Relaxed structures from a DFT study of interstitial Si in Dy2O3 (Ia-3)

They can include metastable forms and reference structures, such as a clean host or a free molecule. Learned potentials proposed many of the starting structures, and made any amorphous part.

A periodic cell (Dy32O48Si, charge +4), relaxed in HSE06:
81
Lattice="0 0 -10.5989 0 10.5989 0 10.5989 0 0" pbc="T T T"
Dy 7.902 2.294 -10.591
Dy 2.716 3.024 -10.591
Dy 0.003 5.361 -10.576
Dy 0.018 10.556 -10.577
O 3.827 1.389 -9.59
O 6.793 3.93 -9.59
O 1.538 6.706 -9.572
O 9.082 9.209 -9.576
O 6.336 6.807 -9.26
O 4.282 9.11 -9.261
O 6.67 1.026 -9.128
O 9.493 1.447 -9.118
O 1.124 3.869 -9.12
O 3.947 4.293 -9.127
O 9.24 6.362 -9.088
O 1.379 9.555 -9.089
Dy 5.309 2.659 -8.351
Dy 0.01 7.959 -8.336
Dy 2.401 5.441 -8.076
Dy 8.216 10.473 -8.082
Dy 3.031 0.003 -7.999
Dy 7.588 5.315 -7.999
Dy 0.01 2.659 -7.757
Dy 5.309 7.958 -7.639
O 1.427 1.101 -6.813
O 9.191 4.218 -6.812
O 3.941 6.359 -6.796
O 6.678 9.557 -6.798
O 4.358 1.47 -6.713
O 6.261 3.847 -6.712
O 1.072 6.783 -6.718
O 9.546 9.137 -6.72
O 6.833 6.689 -6.368
O 3.786 9.228 -6.369
O 1.029 3.6 -5.754
O 9.595 1.722 -5.746
Dy 2.901 2.272 -5.352
Dy 7.72 3.047 -5.352
Dy 10.463 5.569 -5.397
Dy 0.155 10.351 -5.399
Dy 5.319 5.382 -5.299
Dy 2.697 7.608 -5.291
Dy 7.922 8.31 -5.292
Dy 5.301 10.535 -5.3
Si 0.014 2.663 -4.885
O 6.788 1.364 -4.324
O 3.833 3.954 -4.324
O 9.036 6.669 -4.201
O 1.583 9.251 -4.202
O 0.924 1.682 -3.962
O 9.705 3.647 -3.962
O 1.313 6.357 -3.857
O 4.246 6.812 -3.929
O 6.374 9.105 -3.929
O 9.306 9.562 -3.857
O 3.887 1.068 -3.819
O 6.735 4.251 -3.818
Dy 5.311 2.659 -2.981
Dy 0.01 7.959 -2.935
Dy 7.658 0.009 -2.677
Dy 2.962 5.308 -2.677
Dy 8.268 5.328 -2.578
Dy 2.352 10.59 -2.578
Dy 5.31 7.958 -2.325
Dy 0.01 2.66 -2.01
O 6.685 6.345 -1.531
O 3.934 9.572 -1.531
O 9.235 1.032 -1.42
O 6.369 1.505 -1.414
O 4.251 3.812 -1.414
O 1.385 4.287 -1.419
O 9.564 6.797 -1.353
O 1.055 9.121 -1.354
O 3.798 6.676 -1.078
O 6.821 9.24 -1.078
O 1.504 1.379 -1.002
O 9.114 3.94 -1.002
Dy 5.313 0.002 -0.044
Dy 5.306 5.316 -0.043
Dy 7.923 7.611 -0.022
Dy 2.695 8.305 -0.023

A periodic cell (Dy32O48Si, charge +2), relaxed in HSE06:
81
Lattice="0 0 -10.5989 0 10.5989 0 10.5989 0 0" pbc="T T T"
Dy 5.284 5.281 -10.596
Dy 7.857 7.503 -10.568
Dy 5.388 10.595 -10.569
Dy 2.682 3.05 -10.461
Si 0.967 0.966 -9.637
O 3.981 1.413 -9.599
O 6.834 3.946 -9.57
O 9.885 1.218 -9.461
O 1.5 6.829 -9.508
O 8.977 9.126 -9.501
O 1.141 9.884 -9.388
O 1.006 3.979 -9.192
O 6.284 6.77 -9.202
O 4.199 9.162 -9.199
O 6.83 1.096 -9.105
O 3.925 4.267 -9.065
O 9.246 6.363 -9.075
Dy 5.379 2.678 -8.292
Dy 10.559 7.961 -8.267
Dy 3.05 0.144 -7.923
Dy 7.626 5.309 -7.924
Dy 2.313 5.377 -7.926
Dy 8.322 10.573 -7.905
Dy 0.143 2.681 -7.555
Dy 5.288 7.972 -7.6
O 9.261 4.246 -6.817
O 3.942 6.375 -6.774
O 6.693 9.578 -6.807
O 4.267 1.54 -6.68
O 6.376 3.831 -6.664
O 1.035 6.832 -6.659
O 1.413 1.006 -6.624
O 9.588 9.125 -6.609
O 9.162 1.405 -6.405
O 3.788 9.261 -6.359
O 1.54 3.924 -6.338
O 6.806 6.699 -6.34
Dy 5.281 0.009 -5.321
Dy 7.972 3.005 -5.317
Dy 0.009 5.283 -5.324
Dy 5.316 5.315 -5.289
Dy 2.681 7.624 -5.296
Dy 7.945 8.287 -5.29
Dy 10.596 0.035 -5.217
Dy 2.679 2.313 -5.227
O 6.771 1.402 -4.322
O 9.101 6.645 -4.286
O 3.832 3.941 -4.229
O 1.531 9.245 -4.242
O 6.318 9.1 -3.959
O 9.578 3.797 -3.912
O 4.265 6.805 -3.906
O 3.946 1.035 -3.772
O 1.097 1.498 -3.775
O 6.7 4.264 -3.799
O 1.403 6.282 -3.835
O 9.24 9.549 -3.68
Dy 0.038 7.856 -3.102
Dy 5.309 2.68 -2.98
Dy 7.503 0.036 -2.749
Dy 8.288 5.314 -2.66
Dy 3.005 5.287 -2.633
Dy 2.338 10.558 -2.643
Dy 10.574 2.7 -2.284
Dy 5.315 7.944 -2.318
O 9.127 1.103 -1.628
O 6.646 6.318 -1.504
O 1.105 8.976 -1.479
O 3.996 9.587 -1.479
O 6.363 1.529 -1.359
O 1.405 4.199 -1.443
O 9.551 6.924 -1.366
O 4.247 3.788 -1.344
O 6.924 9.238 -1.055
O 9.125 3.995 -1.017
O 3.797 6.692 -1.027
O 1.217 1.142 -0.72
Dy 10.021 10.019 -0.585
Dy 7.963 2.336 -0.045
Dy 0.036 5.387 -0.009
Dy 2.7 8.32 -0.031

A periodic cell (Dy32O48Si, charge +1, net moment 1 μB), relaxed in HSE06:
81
Lattice="0 0 -10.5989 0 10.5989 0 10.5989 0 0" pbc="T T T"
Dy 2.701 3.006 -10.565
Dy 7.914 2.259 -10.537
Dy 0.009 5.339 -10.546
Dy 0 10.535 -10.528
O 1.484 6.714 -9.592
O 3.823 1.366 -9.549
O 6.807 3.917 -9.549
O 9.1 9.196 -9.542
O 1.049 3.797 -9.253
O 6.362 6.781 -9.255
O 4.268 9.088 -9.253
O 9.576 1.484 -9.186
O 6.661 1.007 -9.1
O 3.982 4.261 -9.142
O 9.23 6.348 -9.079
O 1.39 9.539 -9.065
Dy 5.322 2.646 -8.326
Dy 0.003 7.938 -8.302
Dy 2.426 5.383 -8.051
Dy 7.627 5.288 -7.957
Dy 3.021 10.58 -7.958
Dy 8.259 10.559 -7.948
Dy 0.051 2.651 -7.573
Dy 5.335 7.951 -7.637
O 3.986 6.374 -6.801
O 6.67 9.533 -6.758
O 1.436 1.03 -6.733
O 4.349 1.475 -6.703
O 6.322 3.8 -6.689
O 9.247 4.244 -6.748
O 1.106 6.849 -6.691
O 9.518 9.015 -6.681
O 1.721 4.031 -6.568
O 9.051 1.281 -6.356
O 6.83 6.657 -6.374
O 3.821 9.224 -6.364
Dy 2.836 2.446 -5.471
Dy 7.853 2.914 -5.376
Dy 0.137 5.387 -5.422
Dy 10.59 10.44 -5.397
Dy 5.35 5.335 -5.29
Dy 2.714 7.624 -5.294
Dy 7.939 8.233 -5.276
Dy 5.284 10.552 -5.272
Si 0.22 2.743 -4.527
O 6.758 1.337 -4.252
O 3.891 3.956 -4.281
O 9.148 6.552 -4.277
O 1.524 9.237 -4.256
O 4.275 6.792 -3.922
O 6.347 9.079 -3.914
O 3.807 1.103 -3.848
O 9.491 3.452 -3.781
O 6.725 4.22 -3.823
O 1.399 6.362 -3.833
O 9.23 9.475 -3.816
O 0.53 1.329 -3.701
Dy 5.301 2.637 -2.998
Dy 0.013 7.917 -2.984
Dy 2.973 5.259 -2.674
Dy 8.295 5.271 -2.628
Dy 2.287 10.585 -2.629
Dy 7.641 10.583 -2.65
Dy 5.301 7.936 -2.307
Dy 10.583 2.631 -1.855
O 6.7 6.327 -1.542
O 3.916 9.564 -1.54
O 9.189 0.972 -1.36
O 6.343 1.485 -1.378
O 4.267 3.791 -1.394
O 1.393 4.296 -1.406
O 9.552 6.782 -1.38
O 1.042 9.087 -1.367
O 3.807 6.653 -1.053
O 6.8 9.217 -1.051
O 1.534 1.335 -0.956
O 9.061 3.944 -0.946
Dy 5.337 5.286 -0.043
Dy 7.954 7.603 -0.014
Dy 2.666 8.285 -0.022
Dy 5.294 10.589 -0.026

A periodic cell (Dy32O48Si), relaxed in HSE06:
81
Lattice="0 0 -10.5989 0 10.5989 0 10.5989 0 0" pbc="T T T"
Dy 7.935 2.262 -10.545
Dy 2.701 3.014 -10.542
Dy 0.005 5.342 -10.515
Dy 0.01 10.557 -10.536
O 6.804 3.916 -9.555
O 1.491 6.716 -9.57
O 9.126 9.187 -9.569
O 3.836 1.369 -9.543
O 6.356 6.78 -9.268
O 4.271 9.078 -9.272
O 9.576 1.479 -9.195
O 1.05 3.802 -9.218
O 6.651 1.006 -9.124
O 3.991 4.265 -9.129
O 9.225 6.374 -9.068
O 1.402 9.531 -9.083
Dy 5.336 2.646 -8.31
Dy 0.013 7.95 -8.281
Dy 7.628 5.288 -7.958
Dy 2.418 5.373 -8.03
Dy 8.236 10.533 -7.987
Dy 3.027 10.576 -7.964
Dy 5.328 7.943 -7.646
Dy 0.035 2.637 -7.533
O 1.44 0.996 -6.791
O 9.247 4.275 -6.772
O 3.984 6.376 -6.798
O 6.66 9.52 -6.771
O 4.34 1.482 -6.694
O 6.35 3.796 -6.681
O 1.099 6.821 -6.672
O 9.519 9.03 -6.68
O 1.724 4.017 -6.549
O 8.951 1.253 -6.44
O 6.828 6.66 -6.383
O 3.83 9.223 -6.368
Dy 2.79 2.431 -5.44
Dy 7.927 2.913 -5.363
Dy 0.157 5.332 -5.374
Dy 10.552 10.544 -5.389
Dy 5.362 5.325 -5.293
Dy 2.7 7.638 -5.293
Dy 7.948 8.234 -5.289
Dy 5.295 10.563 -5.281
Si 0.26 2.749 -4.47
O 6.773 1.339 -4.251
O 3.922 3.938 -4.308
O 9.151 6.551 -4.277
O 1.503 9.257 -4.282
O 4.266 6.78 -3.929
O 6.343 9.076 -3.922
O 3.82 1.088 -3.848
O 6.721 4.231 -3.815
O 1.403 6.4 -3.821
O 9.209 9.476 -3.828
O 9.443 3.456 -3.739
O 0.483 1.258 -3.632
Dy 5.311 2.637 -3.01
Dy 0.003 7.936 -2.996
Dy 2.938 5.21 -2.708
Dy 2.265 0.003 -2.645
Dy 8.312 5.258 -2.63
Dy 7.651 10.588 -2.647
Dy 5.293 7.926 -2.318
Dy 0.036 2.675 -1.869
O 3.908 9.555 -1.552
O 6.702 6.325 -1.546
O 9.196 0.984 -1.367
O 6.348 1.486 -1.384
O 4.263 3.779 -1.399
O 9.559 6.785 -1.378
O 1.045 9.095 -1.38
O 1.414 4.339 -1.332
O 3.797 6.638 -1.071
O 6.795 9.217 -1.055
O 1.559 1.347 -0.938
O 9.073 3.957 -0.922
Dy 5.331 5.285 -0.056
Dy 7.957 7.603 -0.022
Dy 2.661 8.275 -0.036
Dy 5.283 10.594 -0.045

A periodic cell (Dy32O48Si, charge +3, net moment 1 μB), relaxed in HSE06:
81
Lattice="0 0 -10.5989 0 10.5989 0 10.5989 0 0" pbc="T T T"
Dy 2.723 3.021 -10.557
Dy 10.591 5.359 -10.559
Dy 0.006 10.546 -10.575
O 3.836 1.382 -9.583
O 6.809 3.92 -9.601
O 1.535 6.694 -9.559
O 9.095 9.209 -9.587
O 6.331 6.796 -9.267
O 4.268 9.1 -9.274
O 6.658 0.973 -9.233
O 9.528 1.447 -9.187
O 1.102 3.857 -9.09
O 3.957 4.283 -9.103
O 9.233 6.367 -9.081
O 1.382 9.547 -9.097
Dy 5.378 2.619 -8.333
Dy 10.591 7.979 -8.333
Dy 2.39 5.42 -8.053
Dy 8.142 10.533 -8.065
Dy 3.025 0.001 -8.001
Dy 7.575 5.316 -7.992
Dy 10.549 2.637 -7.736
Dy 5.29 7.943 -7.65
O 1.421 1.098 -6.816
O 9.184 4.245 -6.792
O 3.925 6.361 -6.782
O 6.663 9.503 -6.83
O 4.343 1.467 -6.729
O 6.208 3.919 -6.726
O 1.067 6.799 -6.713
O 9.542 9.157 -6.717
O 6.829 6.696 -6.369
O 3.794 9.236 -6.37
O 1.059 3.633 -5.752
O 9.665 1.764 -5.656
Dy 7.706 2.956 -5.463
Dy 2.914 2.277 -5.361
Dy 10.453 5.583 -5.398
Dy 0.136 10.375 -5.396
Dy 5.334 5.384 -5.283
Dy 2.697 7.622 -5.289
Dy 7.922 8.312 -5.308
Dy 5.354 10.568 -5.34
Si 0.071 2.719 -4.831
O 6.786 1.361 -4.259
O 3.832 3.956 -4.314
O 9.029 6.682 -4.2
O 1.568 9.265 -4.211
O 0.992 1.73 -3.923
O 9.771 3.703 -3.913
O 6.743 4.229 -3.853
O 4.229 6.814 -3.919
O 6.371 9.1 -3.946
O 9.3 9.561 -3.855
O 3.904 1.063 -3.838
O 1.312 6.366 -3.848
Dy 5.326 2.663 -2.992
Dy 0.004 7.962 -2.935
Dy 7.652 0.003 -2.676
Dy 2.958 5.301 -2.67
Dy 2.356 0 -2.595
Dy 8.268 5.303 -2.603
Dy 5.312 7.947 -2.334
Dy 0.027 2.661 -1.979
O 3.918 9.545 -1.558
O 6.685 6.326 -1.539
O 9.243 1.025 -1.446
O 6.359 1.5 -1.423
O 4.246 3.801 -1.405
O 1.393 4.294 -1.385
O 9.561 6.79 -1.354
O 1.064 9.116 -1.367
O 3.801 6.663 -1.074
O 6.808 9.225 -1.09
O 1.527 1.372 -0.993
O 9.115 3.94 -1
Dy 5.286 10.594 -0.077
Dy 7.906 2.279 -0.013
Dy 5.307 5.298 -0.038
Dy 7.924 7.616 -0.018
Dy 2.685 8.29 -0.028

A periodic cell (Dy32O48Si, charge +4), relaxed in DD-RSH-CAM:
81
Lattice="0 0 -10.5989 0 10.5989 0 10.5989 0 0" pbc="T T T"
Dy 7.901 2.296 -10.592
Dy 2.718 3.023 -10.592
Dy 0.002 5.361 -10.579
Dy 0.019 10.556 -10.58
O 3.826 1.388 -9.585
O 6.793 3.93 -9.586
O 1.531 6.71 -9.577
O 9.089 9.206 -9.578
O 6.339 6.804 -9.258
O 4.28 9.113 -9.258
O 6.671 1.028 -9.132
O 9.494 1.445 -9.118
O 1.124 3.872 -9.119
O 3.948 4.291 -9.131
O 9.24 6.364 -9.093
O 1.379 9.554 -9.094
Dy 5.31 2.659 -8.35
Dy 0.011 7.959 -8.334
Dy 2.406 5.447 -8.087
Dy 8.212 10.467 -8.09
Dy 7.59 5.319 -7.995
Dy 3.029 10.597 -7.994
Dy 0.01 2.659 -7.755
Dy 5.309 7.958 -7.64
O 1.427 1.101 -6.809
O 9.192 4.217 -6.809
O 3.939 6.36 -6.796
O 6.68 9.556 -6.797
O 4.352 1.469 -6.713
O 6.268 3.847 -6.712
O 1.074 6.775 -6.72
O 9.545 9.144 -6.721
O 6.827 6.69 -6.367
O 3.793 9.226 -6.367
O 9.606 1.735 -5.74
O 1.016 3.586 -5.745
Dy 10.468 5.563 -5.393
Dy 0.15 10.356 -5.394
Dy 2.897 2.27 -5.348
Dy 7.724 3.049 -5.347
Dy 5.316 5.379 -5.301
Dy 2.696 7.609 -5.293
Dy 7.923 8.309 -5.294
Dy 5.304 10.539 -5.301
Si 0.012 2.661 -4.882
O 6.786 1.367 -4.321
O 3.834 3.951 -4.321
O 9.042 6.668 -4.203
O 1.577 9.251 -4.204
O 0.914 1.688 -3.967
O 9.712 3.636 -3.967
O 1.318 6.359 -3.857
O 4.245 6.809 -3.929
O 6.375 9.108 -3.928
O 9.301 9.559 -3.858
O 3.887 1.068 -3.82
O 6.734 4.25 -3.82
Dy 5.31 2.659 -2.979
Dy 0.01 7.959 -2.937
Dy 7.655 0.01 -2.674
Dy 2.964 5.308 -2.674
Dy 8.266 5.33 -2.581
Dy 2.354 10.588 -2.581
Dy 5.31 7.959 -2.324
Dy 0.01 2.659 -2.008
O 6.688 6.347 -1.53
O 3.931 9.57 -1.53
O 9.234 1.035 -1.415
O 6.368 1.504 -1.414
O 4.251 3.815 -1.413
O 1.385 4.284 -1.415
O 9.56 6.795 -1.356
O 1.06 9.123 -1.356
O 3.802 6.677 -1.078
O 6.817 9.241 -1.078
O 1.505 1.379 -1.007
O 9.115 3.939 -1.007
Dy 5.31 0.003 -0.043
Dy 5.309 5.316 -0.043
Dy 7.923 7.613 -0.022
Dy 2.697 8.304 -0.021

A periodic cell (Dy32O48Si, charge +2), relaxed in DD-RSH-CAM:
81
Lattice="0 0 -10.5989 0 10.5989 0 10.5989 0 0" pbc="T T T"
Dy 5.283 5.279 -10.594
Dy 7.855 7.503 -10.567
Dy 5.389 10.598 -10.57
Dy 2.681 3.049 -10.452
Si 0.956 0.956 -9.649
O 3.985 1.413 -9.598
O 6.835 3.945 -9.567
O 9.901 1.203 -9.469
O 1.498 6.835 -9.506
O 8.98 9.125 -9.503
O 1.134 9.9 -9.402
O 1.008 3.984 -9.192
O 6.286 6.768 -9.201
O 4.192 9.167 -9.199
O 6.835 1.098 -9.107
O 3.927 4.267 -9.062
O 9.244 6.367 -9.079
Dy 5.38 2.678 -8.289
Dy 10.557 7.962 -8.264
Dy 3.049 0.153 -7.925
Dy 7.628 5.309 -7.923
Dy 2.315 5.379 -7.925
Dy 8.32 10.569 -7.903
Dy 0.153 2.68 -7.557
Dy 5.286 7.972 -7.601
O 9.263 4.24 -6.817
O 3.941 6.378 -6.771
O 6.692 9.576 -6.805
O 4.267 1.541 -6.678
O 6.378 3.835 -6.665
O 1.038 6.834 -6.659
O 1.413 1.007 -6.62
O 9.588 9.128 -6.611
O 9.168 1.406 -6.412
O 3.789 9.263 -6.364
O 1.543 3.926 -6.337
O 6.803 6.701 -6.343
Dy 5.28 0.011 -5.32
Dy 7.971 3.004 -5.32
Dy 0.011 5.283 -5.326
Dy 5.317 5.315 -5.288
Dy 2.682 7.627 -5.295
Dy 7.945 8.286 -5.292
Dy 0 0.034 -5.216
Dy 2.68 2.315 -5.224
O 6.769 1.404 -4.32
O 9.103 6.647 -4.285
O 3.834 3.941 -4.226
O 1.527 9.242 -4.238
O 6.32 9.102 -3.959
O 9.575 3.798 -3.913
O 4.263 6.802 -3.904
O 3.944 1.037 -3.77
O 1.098 1.497 -3.769
O 6.703 4.261 -3.8
O 1.404 6.284 -3.837
O 9.239 9.547 -3.68
Dy 0.039 7.854 -3.103
Dy 5.309 2.68 -2.979
Dy 7.501 0.037 -2.75
Dy 8.288 5.314 -2.66
Dy 3.005 5.286 -2.633
Dy 2.34 10.556 -2.642
Dy 10.57 2.701 -2.284
Dy 5.313 7.945 -2.318
O 9.125 1.1 -1.626
O 6.647 6.32 -1.501
O 1.102 8.979 -1.479
O 3.994 9.587 -1.476
O 6.368 1.527 -1.362
O 1.407 4.192 -1.439
O 9.549 6.924 -1.366
O 4.242 3.788 -1.343
O 6.924 9.238 -1.057
O 9.127 3.993 -1.018
O 3.8 6.692 -1.029
O 1.203 1.134 -0.704
Dy 10.013 10.012 -0.593
Dy 7.964 2.339 -0.047
Dy 0.036 5.388 -0.007
Dy 2.701 8.32 -0.035

A periodic cell (Dy32O48Si, charge +1, net moment 1 μB), relaxed in DD-RSH-CAM:
81
Lattice="0 0 -10.5989 0 10.5989 0 10.5989 0 0" pbc="T T T"
Dy 2.702 3.005 -10.565
Dy 7.913 2.259 -10.535
Dy 0.009 5.339 -10.545
Dy 10.598 10.532 -10.528
O 1.483 6.714 -9.588
O 3.825 1.367 -9.546
O 6.804 3.916 -9.548
O 9.1 9.194 -9.538
O 1.051 3.799 -9.25
O 6.365 6.779 -9.255
O 4.266 9.09 -9.254
O 9.574 1.481 -9.186
O 6.661 1.008 -9.103
O 3.981 4.257 -9.141
O 9.229 6.351 -9.08
O 1.391 9.535 -9.068
Dy 5.324 2.645 -8.323
Dy 0.005 7.938 -8.3
Dy 7.628 5.286 -7.958
Dy 2.425 5.382 -8.05
Dy 3.02 10.58 -7.958
Dy 8.257 10.56 -7.947
Dy 0.048 2.651 -7.574
Dy 5.331 7.949 -7.639
O 3.984 6.375 -6.797
O 6.671 9.528 -6.757
O 1.437 1.034 -6.729
O 4.344 1.474 -6.704
O 6.324 3.802 -6.689
O 9.246 4.244 -6.742
O 1.109 6.847 -6.692
O 9.515 9.017 -6.682
O 1.715 4.028 -6.57
O 9.056 1.284 -6.36
O 6.828 6.659 -6.377
O 3.824 9.223 -6.366
Dy 2.836 2.447 -5.47
Dy 7.854 2.912 -5.379
Dy 0.139 5.386 -5.422
Dy 10.588 10.443 -5.399
Dy 5.352 5.335 -5.289
Dy 2.712 7.626 -5.295
Dy 7.939 8.232 -5.275
Dy 5.285 10.554 -5.274
Si 0.213 2.743 -4.514
O 3.896 3.953 -4.28
O 9.152 6.552 -4.275
O 1.521 9.241 -4.253
O 6.757 1.337 -4.25
O 3.806 1.105 -3.851
O 4.271 6.789 -3.922
O 6.349 9.082 -3.915
O 9.505 3.444 -3.786
O 6.732 4.215 -3.825
O 1.4 6.369 -3.833
O 9.23 9.476 -3.82
O 0.53 1.35 -3.711
Dy 5.302 2.636 -2.998
Dy 0.012 7.919 -2.985
Dy 2.97 5.256 -2.676
Dy 7.641 10.581 -2.651
Dy 8.297 5.271 -2.629
Dy 2.285 10.588 -2.629
Dy 5.302 7.935 -2.31
Dy 10.583 2.63 -1.848
O 6.702 6.327 -1.54
O 3.913 9.561 -1.539
O 9.188 0.975 -1.357
O 6.347 1.484 -1.379
O 4.265 3.791 -1.394
O 1.392 4.292 -1.401
O 9.553 6.778 -1.382
O 1.044 9.089 -1.367
O 3.808 6.654 -1.058
O 6.796 9.215 -1.053
O 1.531 1.335 -0.957
O 9.062 3.942 -0.949
Dy 5.334 5.287 -0.042
Dy 7.955 7.602 -0.017
Dy 2.666 8.283 -0.021
Dy 5.293 10.589 -0.028

A periodic cell (Dy32O48Si), relaxed in DD-RSH-CAM:
81
Lattice="0 0 -10.5989 0 10.5989 0 10.5989 0 0" pbc="T T T"
Dy 7.93 2.263 -10.549
Dy 2.707 3.016 -10.537
Dy 0.007 5.348 -10.516
Dy 0.01 10.554 -10.531
O 6.806 3.915 -9.552
O 1.491 6.718 -9.566
O 9.124 9.184 -9.567
O 3.837 1.37 -9.543
O 6.356 6.778 -9.266
O 4.27 9.08 -9.271
O 9.572 1.48 -9.195
O 1.049 3.803 -9.218
O 6.654 1.008 -9.125
O 3.992 4.263 -9.126
O 9.223 6.375 -9.071
O 1.403 9.527 -9.082
Dy 5.335 2.643 -8.31
Dy 0.012 7.947 -8.28
Dy 7.628 5.289 -7.957
Dy 2.415 5.373 -8.031
Dy 8.236 10.531 -7.988
Dy 3.029 10.58 -7.965
Dy 5.325 7.941 -7.643
Dy 0.037 2.637 -7.534
O 1.439 0.991 -6.779
O 9.245 4.273 -6.767
O 3.98 6.375 -6.796
O 6.662 9.515 -6.772
O 4.339 1.478 -6.696
O 6.353 3.796 -6.685
O 1.106 6.823 -6.675
O 9.517 9.033 -6.682
O 1.717 4.017 -6.553
O 8.955 1.256 -6.448
O 6.826 6.662 -6.385
O 3.83 9.222 -6.372
Dy 2.79 2.434 -5.444
Dy 7.924 2.912 -5.365
Dy 0.159 5.333 -5.376
Dy 10.544 10.541 -5.39
Dy 5.362 5.325 -5.295
Dy 2.701 7.637 -5.291
Dy 7.949 8.233 -5.289
Dy 5.295 10.561 -5.282
Si 0.246 2.745 -4.456
O 6.772 1.337 -4.252
O 3.927 3.935 -4.307
O 9.153 6.551 -4.271
O 1.5 9.262 -4.282
O 4.266 6.776 -3.931
O 6.347 9.077 -3.922
O 3.818 1.089 -3.848
O 6.729 4.228 -3.819
O 1.404 6.405 -3.822
O 9.207 9.475 -3.824
O 9.462 3.46 -3.746
O 0.492 1.283 -3.641
Dy 5.316 2.637 -3.013
Dy 0.009 7.937 -2.999
Dy 2.94 5.213 -2.709
Dy 8.307 5.259 -2.627
Dy 2.266 10.595 -2.642
Dy 7.648 10.59 -2.648
Dy 5.29 7.925 -2.322
Dy 0.031 2.675 -1.863
O 6.699 6.328 -1.542
O 3.909 9.554 -1.549
O 9.198 0.987 -1.365
O 6.349 1.486 -1.386
O 4.262 3.775 -1.401
O 9.559 6.783 -1.381
O 1.04 9.098 -1.376
O 1.414 4.332 -1.329
O 3.8 6.638 -1.072
O 6.793 9.213 -1.057
O 1.556 1.35 -0.941
O 9.076 3.958 -0.925
Dy 5.33 5.28 -0.055
Dy 7.956 7.6 -0.022
Dy 2.661 8.275 -0.038
Dy 5.284 10.595 -0.045

A periodic cell (Dy32O48Si, charge +3, net moment 1 μB), relaxed in DD-RSH-CAM:
81
Lattice="0 0 -10.5989 0 10.5989 0 10.5989 0 0" pbc="T T T"
Dy 2.723 3.019 -10.556
Dy 10.591 5.357 -10.559
Dy 0.007 10.546 -10.576
O 3.837 1.382 -9.579
O 6.805 3.92 -9.597
O 1.529 6.699 -9.565
O 9.101 9.204 -9.591
O 6.335 6.794 -9.265
O 4.266 9.104 -9.273
O 6.656 0.977 -9.237
O 9.527 1.443 -9.186
O 1.102 3.858 -9.084
O 3.957 4.281 -9.107
O 9.233 6.369 -9.084
O 1.383 9.546 -9.102
Dy 5.377 2.619 -8.327
Dy 10.594 7.979 -8.332
Dy 2.396 5.431 -8.066
Dy 8.136 10.523 -8.075
Dy 7.578 5.316 -7.991
Dy 3.022 10.597 -7.999
Dy 10.545 2.634 -7.729
Dy 5.288 7.942 -7.652
O 1.422 1.099 -6.812
O 9.187 4.248 -6.787
O 3.924 6.361 -6.781
O 6.662 9.498 -6.831
O 4.337 1.466 -6.728
O 6.215 3.918 -6.722
O 1.07 6.791 -6.714
O 9.539 9.161 -6.721
O 6.824 6.696 -6.37
O 3.797 9.235 -6.371
O 1.049 3.622 -5.744
O 9.678 1.779 -5.647
Dy 7.713 2.954 -5.459
Dy 2.911 2.274 -5.356
Dy 10.46 5.579 -5.393
Dy 0.126 10.382 -5.394
Dy 5.333 5.381 -5.285
Dy 2.696 7.624 -5.291
Dy 7.922 8.312 -5.31
Dy 5.354 10.569 -5.343
Si 0.073 2.72 -4.827
O 6.78 1.364 -4.256
O 3.836 3.953 -4.312
O 9.034 6.681 -4.201
O 1.561 9.268 -4.213
O 0.986 1.741 -3.929
O 9.78 3.697 -3.92
O 6.746 4.227 -3.853
O 4.227 6.811 -3.92
O 6.372 9.103 -3.947
O 9.295 9.557 -3.856
O 3.903 1.062 -3.838
O 1.317 6.371 -3.848
Dy 5.325 2.662 -2.988
Dy 0.003 7.963 -2.936
Dy 7.65 0.004 -2.677
Dy 2.96 5.299 -2.669
Dy 8.266 5.308 -2.603
Dy 2.358 10.596 -2.595
Dy 5.312 7.946 -2.336
Dy 0.028 2.662 -1.98
O 3.919 9.544 -1.556
O 6.686 6.328 -1.537
O 9.241 1.029 -1.442
O 6.362 1.498 -1.422
O 4.246 3.803 -1.402
O 1.393 4.292 -1.38
O 9.561 6.786 -1.356
O 1.065 9.118 -1.37
O 3.805 6.665 -1.076
O 6.804 9.224 -1.091
O 1.525 1.373 -0.998
O 9.116 3.939 -1.006
Dy 5.285 10.595 -0.077
Dy 7.906 2.283 -0.01
Dy 5.308 5.299 -0.038
Dy 7.925 7.615 -0.022
Dy 2.686 8.29 -0.03
